Zr4Nb3N7 (C2/m)

The starting structure is that of ZrN (Fm-3m), with 3/7 of the Zr replaced by Nb in one ordered arrangement.

Method
Structure relaxed by PBEsol in the program VASP. Relaxed separately: the machine-learned potential PET-MAD-S 1.6 and r2SCAN (VASP).

Computing times, on virtual CPUs of a shared server
Method | k-points | One run
PBEsol (VASP) | 9×9×4 | 2.5 min on 8 CPUs
r2SCAN (VASP) | 9×9×4 | 3.5 min on 16 CPUs
PET-MAD-S 1.6 | n/a | under 1 s on 1 CPU
One run is the wall time to compute the 14-atom cell from scratch, at fixed geometry with those k-points, plus any analysis of its bands, orbitals and charges, which differs between methods.

The density of states is a broadened average over interpolated bands, and can be 20% or more from the value at the Fermi level itself.

Properties
Method | Formation energy (eV/atom) | Volume per atom (Å³) | Bulk modulus (GPa) | Density of states within 0.4 eV of E_F (states/eV per atom)
PBEsol | −1.648 | 11.27 | n/a | 0.36
PET-MAD-S 1.6 | −1.614 | 11.64 | 228 | n/a
r2SCAN | n/a | 11.57 | n/a | 0.31

It has no band gap in PBEsol, and the states at the Fermi level are mainly Nb d and Zr d.

Stability
At 0 K, PET-MAD-S 1.6 finds it unstable, with imaginary vibration in a supercell of 56 atoms (down to 165i cm⁻¹).

Structure
The crystal is monoclinic (C2/m). Its primitive cell in fractional coordinates:
a, b, c = 3.151, 7.095, 7.819 Å; α, β, γ = 111.68°, 90°, 102.83°
N 0.2099 0.4197 0.143
N 0.0728 0.1456 0.7196
N 0.9272 0.8544 0.2804
N 0.7901 0.5803 0.857
N 0.6443 0.2886 0.4289
N 0.5 0 0
N 0.3557 0.7114 0.5711
Zr 0.9329 0.8659 0.7842
Zr 0.7899 0.5798 0.3549
Zr 0.2101 0.4202 0.6451
Zr 0.0671 0.1341 0.2158
Nb 0.6531 0.3062 0.9349
Nb 0.5 0 0.5
Nb 0.3469 0.6938 0.0651